Relaxed structures: Ti4CN

In Ti4CN, every Ti atom was replaced by Cr, Zr or Hf. Each began in the structure of Ti4CN, and the atoms and the lattice relaxed within its symmetry.

Ti4CN (I-4m2), relaxed in r2SCAN (VASP):
{"group": "I-4m2", "cell": {"a": 4.185, "c": 8.909}, "sites": [["C", "2c", 0, 0.5, 0.25], ["N", "2b", 0, 0, 0.5], ["Ti", "4e", 0, 0, 0.2678], ["Ti", "4f", 0, 0.5, 0.0157]]}

Ti4CN (I-4m2), relaxed in N12 (VASP):
{"group": "I-4m2", "cell": {"a": 4.142, "c": 8.769}, "sites": [["C", "2c", 0, 0.5, 0.25], ["N", "2b", 0, 0, 0.5], ["Ti", "4e", 0, 0, 0.2675], ["Ti", "4f", 0, 0.5, 0.0156]]}

Cr4CN (I-4m2), relaxed in r2SCAN (VASP):
{"group": "I-4m2", "cell": {"a": 3.928, "c": 7.479}, "sites": [["C", "2c", 0, 0.5, 0.25], ["Cr", "4e", 0, 0, 0.247], ["Cr", "4f", 0, 0.5, 0.5064], ["N", "2b", 0, 0, 0.5]]}

Cr4CN (I-4m2), relaxed in PBEsol (VASP):
{"group": "I-4m2", "cell": {"a": 3.894, "c": 7.478}, "sites": [["C", "2c", 0, 0.5, 0.25], ["Cr", "4e", 0, 0, 0.2494], ["Cr", "4f", 0, 0.5, 0.5038], ["N", "2b", 0, 0, 0.5]]}

Cr4CN (I-4m2), relaxed in N12 (VASP):
{"group": "I-4m2", "cell": {"a": 3.868, "c": 7.645}, "sites": [["C", "2c", 0, 0.5, 0.25], ["Cr", "4e", 0, 0, 0.2567], ["Cr", "4f", 0, 0.5, 0.0037], ["N", "2b", 0, 0, 0.5]]}

Zr4CN (I-4m2), relaxed in PBEsol (VASP):
{"group": "I-4m2", "cell": {"a": 4.546, "c": 9.568}, "sites": [["C", "2c", 0, 0.5, 0.25], ["N", "2b", 0, 0, 0.5], ["Zr", "4e", 0, 0, 0.2664], ["Zr", "4f", 0, 0.5, 0.0143]]}

Zr4CN (I-4m2), relaxed in N12 (VASP):
{"group": "I-4m2", "cell": {"a": 4.53, "c": 9.562}, "sites": [["C", "2c", 0, 0.5, 0.25], ["N", "2b", 0, 0, 0.5], ["Zr", "4e", 0, 0, 0.2664], ["Zr", "4f", 0, 0.5, 0.0155]]}

Hf4CN (I-4m2), relaxed in r2SCAN (VASP):
{"group": "I-4m2", "cell": {"a": 4.49, "c": 9.48}, "sites": [["C", "2c", 0, 0.5, 0.25], ["Hf", "4e", 0, 0, 0.2647], ["Hf", "4f", 0, 0.5, 0.0138], ["N", "2b", 0, 0, 0.5]]}

Hf4CN (I-4m2), relaxed in N12 (VASP):
{"group": "I-4m2", "cell": {"a": 4.448, "c": 9.375}, "sites": [["C", "2c", 0, 0.5, 0.25], ["Hf", "4e", 0, 0, 0.2647], ["Hf", "4f", 0, 0.5, 0.0144], ["N", "2b", 0, 0, 0.5]]}

Hf4CN (I-4m2), held on the lattice of Ti4CN, relaxed in r2SCAN (VASP):
{"group": "I-4m2", "cell": {"a": 4.185, "c": 8.91}, "sites": [["C", "2c", 0, 0.5, 0.25], ["Hf", "4e", 0, 0, 0.2589], ["Hf", "4f", 0, 0.5, 0.0075], ["N", "2b", 0, 0, 0.5]]}

Hf4CN (I-4m2), held on the lattice of Ti4CN, relaxed in PBEsol (VASP):
{"group": "I-4m2", "cell": {"a": 4.158, "c": 8.805}, "sites": [["C", "2c", 0, 0.5, 0.25], ["Hf", "4e", 0, 0, 0.2577], ["Hf", "4f", 0, 0.5, 0.0059], ["N", "2b", 0, 0, 0.5]]}

Hf4CN (I-4m2), held on the lattice of Ti4CN, relaxed in N12 (VASP):
{"group": "I-4m2", "cell": {"a": 4.142, "c": 8.769}, "sites": [["C", "2c", 0, 0.5, 0.25], ["Hf", "4e", 0, 0, 0.2581], ["Hf", "4f", 0, 0.5, 0.007], ["N", "2b", 0, 0, 0.5]]}
